Relaxed structures: TaPt2S3Se3

One point defect at a time was put into TaPt2S3Se3: S vacancy (site 2 of 3); Ta vacancy. The perfect cell has 36 atoms. Its lattice was held, and the atoms relaxed.

TaPt2S3Se3 (P3m1), relaxed in rVV10:
{"group": "P3m1", "cell": {"a": 3.635, "c": 16.697}, "sites": [["Pt", "1b", "1/3", "2/3", 0.0104], ["Pt", "1b", "1/3", "2/3", 0.3292], ["S", "1c", "2/3", "1/3", 0.0856], ["S", "1c", "2/3", "1/3", 0.4049], ["S", "1c", "2/3", "1/3", 0.7554], ["Se", "1a", 0, 0, 0.2457], ["Se", "1a", 0, 0, 0.5723], ["Se", "1a", 0, 0, 0.9264], ["Ta", "1b", "1/3", "2/3", 0.6702]]}

TaPt2S3Se3 (P3m1), relaxed in r2SCAN+rVV10:
{"group": "P3m1", "cell": {"a": 3.564, "c": 16.934}, "sites": [["Pt", "1b", "1/3", "2/3", 0.6695], ["Pt", "1b", "1/3", "2/3", 0.9913], ["S", "1c", "2/3", "1/3", 0.2465], ["S", "1c", "2/3", "1/3", 0.5961], ["S", "1c", "2/3", "1/3", 0.9182], ["Se", "1a", 0, 0, 0.0725], ["Se", "1a", 0, 0, 0.4253], ["Se", "1a", 0, 0, 0.7504], ["Ta", "1b", "1/3", "2/3", 0.3302]]}

A neutral S vacancy (site 2 of 3) in TaPt2S3Se3 (P3m1), 36-atom cell, relaxed in r2SCAN+D3(BJ):
{"group": "P3m1", "cell": {"a": 7.127, "c": 16.838}, "sites": [["Pt", "1c", "2/3", "1/3", 0.0137], ["Pt", "1c", "2/3", "1/3", 0.3288], ["Pt", "3d", 0.1651, 0.3302, 0.3271], ["Pt", "3d", 0.1666, 0.3332, 0.012], ["S", "1b", "1/3", "2/3", 0.0853], ["S", "1b", "1/3", "2/3", 0.7523], ["S", "3d", 0.3306, 0.1653, 0.0862], ["S", "3d", 0.3323, 0.1661, 0.4023], ["S", "3d", 0.3341, 0.1671, 0.7523], ["Se", "1a", 0, 0, 0.2439], ["Se", "1a", 0, 0, 0.5725], ["Se", "1a", 0, 0, 0.93], ["Se", "3d", 0.0011, 0.5005, 0.5722], ["Se", "3d", 0.0032, 0.5016, 0.2493], ["Se", "3d", 0.5008, 0.0016, 0.9308], ["Ta", "1c", "2/3", "1/3", 0.6671], ["Ta", "3d", 0.166, 0.3319, 0.6684]]}

A neutral S vacancy (site 2 of 3) in TaPt2S3Se3 (P3m1), 36-atom cell, relaxed in rVV10:
{"group": "P3m1", "cell": {"a": 7.271, "c": 16.697}, "sites": [["Pt", "1b", "1/3", "2/3", 0.0143], ["Pt", "1b", "1/3", "2/3", 0.3291], ["Pt", "3d", 0.3334, 0.1667, 0.0124], ["Pt", "3d", 0.3372, 0.1686, 0.327], ["S", "1a", 0, 0, 0.0876], ["S", "1a", 0, 0, 0.7545], ["S", "3d", 0.0008, 0.5004, 0.7537], ["S", "3d", 0.501, 0.002, 0.4041], ["S", "3d", 0.5017, 0.0034, 0.0886], ["Se", "1c", "2/3", "1/3", 0.2393], ["Se", "1c", "2/3", "1/3", 0.571], ["Se", "1c", "2/3", "1/3", 0.928], ["Se", "3d", 0.165, 0.3299, 0.2474], ["Se", "3d", 0.1661, 0.3322, 0.5703], ["Se", "3d", 0.1675, 0.335, 0.9289], ["Ta", "1b", "1/3", "2/3", 0.6675], ["Ta", "3d", 0.3336, 0.1668, 0.6689]]}

A neutral S vacancy (site 2 of 3) in TaPt2S3Se3 (P3m1), 36-atom cell, relaxed in r2SCAN+rVV10:
{"group": "P3m1", "cell": {"a": 7.129, "c": 16.934}, "sites": [["Pt", "1b", "1/3", "2/3", 0.0134], ["Pt", "1b", "1/3", "2/3", 0.329], ["Pt", "3d", 0.3334, 0.1667, 0.0119], ["Pt", "3d", 0.3365, 0.1682, 0.3274], ["S", "1a", 0, 0, 0.0848], ["S", "1a", 0, 0, 0.7522], ["S", "3d", 0.0007, 0.5003, 0.7517], ["S", "3d", 0.5005, 0.001, 0.4023], ["S", "3d", 0.5013, 0.0026, 0.0857], ["Se", "1c", "2/3", "1/3", 0.2445], ["Se", "1c", "2/3", "1/3", 0.573], ["Se", "1c", "2/3", "1/3", 0.9302], ["Se", "3d", 0.1651, 0.3302, 0.2498], ["Se", "3d", 0.1662, 0.3324, 0.5724], ["Se", "3d", 0.1675, 0.335, 0.9309], ["Ta", "1b", "1/3", "2/3", 0.667], ["Ta", "3d", 0.3338, 0.1669, 0.6683]]}

A neutral Ta vacancy in TaPt2S3Se3 (P3m1), 36-atom cell, relaxed in r2SCAN+D3(BJ):
{"group": "P3m1", "cell": {"a": 7.127, "c": 16.838}, "sites": [["Pt", "1a", 0, 0, 0.0062], ["Pt", "1a", 0, 0, 0.3333], ["Pt", "3d", 0, 0.5, 0.3332], ["Pt", "3d", 0.0002, 0.5001, 0.006], ["S", "1c", "2/3", "1/3", 0.0798], ["S", "1c", "2/3", "1/3", 0.4072], ["S", "1c", "2/3", "1/3", 0.7538], ["S", "3d", 0.1667, 0.3334, 0.4067], ["S", "3d", 0.1668, 0.3336, 0.0795], ["S", "3d", 0.1706, 0.3412, 0.7477], ["Se", "1b", "1/3", "2/3", 0.2512], ["Se", "1b", "1/3", "2/3", 0.5731], ["Se", "1b", "1/3", "2/3", 0.9238], ["Se", "3d", 0.3329, 0.1665, 0.9244], ["Se", "3d", 0.3333, 0.1667, 0.2517], ["Se", "3d", 0.3414, 0.1707, 0.5791], ["Ta", "3d", 0.0038, 0.5019, 0.6723]]}

A neutral Ta vacancy in TaPt2S3Se3 (P3m1), 36-atom cell, relaxed in rVV10:
{"group": "P3m1", "cell": {"a": 7.271, "c": 16.697}, "sites": [["Pt", "1a", 0, 0, 0.0073], ["Pt", "1a", 0, 0, 0.3333], ["Pt", "3d", 0.0001, 0.5, 0.3333], ["Pt", "3d", 0.0002, 0.5001, 0.007], ["S", "1c", "2/3", "1/3", 0.0829], ["S", "1c", "2/3", "1/3", 0.4099], ["S", "1c", "2/3", "1/3", 0.7539], ["S", "3d", 0.1666, 0.3332, 0.4086], ["S", "3d", 0.1669, 0.3338, 0.0824], ["S", "3d", 0.1713, 0.3426, 0.7485], ["Se", "1b", "1/3", "2/3", 0.2486], ["Se", "1b", "1/3", "2/3", 0.5701], ["Se", "1b", "1/3", "2/3", 0.922], ["Se", "3d", 0.3328, 0.1664, 0.923], ["Se", "3d", 0.3336, 0.1668, 0.2493], ["Se", "3d", 0.3387, 0.1693, 0.5769], ["Ta", "3d", 0.0038, 0.5019, 0.6716]]}

A neutral Ta vacancy in TaPt2S3Se3 (P3m1), 36-atom cell, relaxed in r2SCAN+rVV10:
{"group": "P3m1", "cell": {"a": 7.129, "c": 16.934}, "sites": [["Pt", "1a", 0, 0, 0.0056], ["Pt", "1a", 0, 0, 0.3338], ["Pt", "3d", 0, 0.5, 0.3336], ["Pt", "3d", 0.0002, 0.5001, 0.0054], ["S", "1c", "2/3", "1/3", 0.0789], ["S", "1c", "2/3", "1/3", 0.4073], ["S", "1c", "2/3", "1/3", 0.7535], ["S", "3d", 0.1667, 0.3335, 0.4069], ["S", "3d", 0.1668, 0.3336, 0.0786], ["S", "3d", 0.1704, 0.3408, 0.7474], ["Se", "1b", "1/3", "2/3", 0.252], ["Se", "1b", "1/3", "2/3", 0.5737], ["Se", "1b", "1/3", "2/3", 0.9236], ["Se", "3d", 0.3329, 0.1665, 0.9242], ["Se", "3d", 0.3333, 0.1666, 0.2525], ["Se", "3d", 0.342, 0.171, 0.5794], ["Ta", "3d", 0.0039, 0.5019, 0.6724]]}
